Orthorhombic Sc3ZnN from first principles

The starting structure is a calculated one from the Alexandria database (agm002164869).

We optimised the atoms and lattice with plane-wave r2SCAN, keeping the symmetry. We then ran the hybrid HSE06 on the result. For comparison we relaxed it with PBEsol and the machine-learned potential MACE-MPA-0.

Computing times, on virtual CPUs of a shared AMD EPYC server
Method | k-points | One run
r2SCAN | 10×10×4 | 1.9 min on 1 CPU
PBEsol | 10×10×4 | 69 s on 1 CPU
r2SCAN (second run) | 10×10×4 | 65 s on 1 CPU
HSE06 | 10×10×4 | 66 s on 8 CPUs
HISS | 10×10×4 | 68 s on 8 CPUs
MACE-MPA-0 | n/a | under 1 s on 1 CPU
One run is the wall time to compute the 10-atom cell from scratch, at fixed geometry with those k-points, plus any analysis of its bands, orbitals and charges, which differs between methods.

HSE06 tends to make a metal's bands too wide and its moments too large, so a GGA is often nearer to measurement. The density of states is a broadened average over interpolated bands, and can be 20% or more from the value at the Fermi level itself.

The crystal is orthorhombic (Cmcm). Its primitive cell in POSCAR format:
Sc3ZnN
1.0
1.6474 -5.9025 0
1.6474 5.9025 0
0 0 8.7451
N Sc Zn
2 6 2
Direct
0 0 0
0 0 0.5
0.9552 0.0448 0.25
0.0448 0.9552 0.75
0.6228 0.3772 0.0482
0.3772 0.6228 0.9518
0.3772 0.6228 0.5482
0.6228 0.3772 0.4518
0.2553 0.7447 0.25
0.7447 0.2553 0.75

Property | r2SCAN | HSE06 | PBEsol | MACE-MPA-0
Formation energy (eV/atom) | −1.023 | n/a | −0.973 | −0.924
Volume per atom (Å³) | 17.01 | n/a | 16.52 | 17.20
Bulk modulus (GPa) | n/a | n/a | 97 | 85
Density of states at E_F (states/eV per atom) | 0.87 | 0.60 | 0.96 | n/a
Shear modulus (GPa) | n/a | n/a | 55 | 52
Debye temperature from elasticity (K) | n/a | n/a | 463 | 456
Highest phonon at Γ (cm⁻¹) | n/a | n/a | 450 | 393

It has no band gap in r2SCAN, and the states at the Fermi level are mainly Sc d. It has none in HSE06 or HISS either.

At 0 K, PBEsol finds no imaginary vibration at the zone centre.